Relaxed structures: NbO2

In NbO2, every O atom was replaced by S or Se. Each began in the structure of NbO2, and the atoms and the lattice relaxed within its symmetry.

NbS2 (I41/a), relaxed in r2SCAN (our DFT code):
{"group": "I4_1/a", "origin": 2, "cell": {"a": 16.844, "c": 6.978}, "sites": [["Nb", "16f", 0.1103, 0.375, 0.9632], ["Nb", "16f", 0.1252, 0.1106, 0.7085], ["S", "16f", 0.0166, 0.1256, 0.4983], ["S", "16f", 0.0309, 0.1248, 0.9989], ["S", "16f", 0.1247, 0.4835, 0.7523], ["S", "16f", 0.1249, 0.4689, 0.2519]]}

NbS2 (I41/a), relaxed in PBEsol (our DFT code):
{"group": "I4_1/a", "origin": 2, "cell": {"a": 16.645, "c": 6.913}, "sites": [["Nb", "16f", 0.1102, 0.3758, 0.9637], ["Nb", "16f", 0.1258, 0.1124, 0.7105], ["S", "16f", 0.016, 0.126, 0.4977], ["S", "16f", 0.0319, 0.125, 0.001], ["S", "16f", 0.1245, 0.4853, 0.752], ["S", "16f", 0.1246, 0.4691, 0.2499]]}

NbS2 (I41/a), relaxed in HSE06 (our DFT code):
{"group": "I4_1/a", "origin": 2, "cell": {"a": 16.822, "c": 6.903}, "sites": [["Nb", "16f", 0.1098, 0.3749, 0.9616], ["Nb", "16f", 0.1252, 0.11, 0.7087], ["S", "16f", 0.0168, 0.1256, 0.4999], ["S", "16f", 0.0315, 0.1248, 0.9985], ["S", "16f", 0.1247, 0.4833, 0.7508], ["S", "16f", 0.1249, 0.4679, 0.2521]]}

NbSe2 (I41/a), relaxed in r2SCAN (our DFT code):
{"group": "I4_1/a", "origin": 2, "cell": {"a": 17.76, "c": 7.227}, "sites": [["Nb", "16f", 0.1103, 0.375, 0.9615], ["Nb", "16f", 0.1254, 0.1112, 0.7058], ["Se", "16f", 0.0154, 0.1255, 0.4988], ["Se", "16f", 0.031, 0.125, 0.9976], ["Se", "16f", 0.1246, 0.4848, 0.7524], ["Se", "16f", 0.125, 0.4686, 0.2533]]}

NbSe2 (I41/a), relaxed in PBEsol (our DFT code):
{"group": "I4_1/a", "origin": 2, "cell": {"a": 17.554, "c": 7.144}, "sites": [["Nb", "16f", 0.111, 0.3756, 0.9625], ["Nb", "16f", 0.1258, 0.1131, 0.7079], ["Se", "16f", 0.0146, 0.1258, 0.4984], ["Se", "16f", 0.0315, 0.1253, 0.9993], ["Se", "16f", 0.1242, 0.4866, 0.752], ["Se", "16f", 0.1247, 0.4691, 0.2514]]}

NbSe2 (I41/a), relaxed in vdW-DF3-opt2 (Quantum ESPRESSO):
{"group": "I4_1/a", "origin": 2, "cell": {"a": 17.666, "c": 7.209}, "sites": [["Nb", "16f", 0.1106, 0.3755, 0.962], ["Nb", "16f", 0.1258, 0.1125, 0.7066], ["Se", "16f", 0.0146, 0.1257, 0.4982], ["Se", "16f", 0.0312, 0.1253, 0.9987], ["Se", "16f", 0.1242, 0.4864, 0.7524], ["Se", "16f", 0.1249, 0.4693, 0.2519]]}

NbSe2 (I41/a), relaxed in HSE06 (our DFT code):
{"group": "I4_1/a", "origin": 2, "cell": {"a": 17.716, "c": 7.157}, "sites": [["Nb", "16f", 0.1101, 0.3749, 0.96], ["Nb", "16f", 0.1253, 0.1106, 0.7054], ["Se", "16f", 0.0153, 0.1256, 0.5], ["Se", "16f", 0.0317, 0.1248, 0.9972], ["Se", "16f", 0.1246, 0.4848, 0.7513], ["Se", "16f", 0.1249, 0.4674, 0.2538]]}
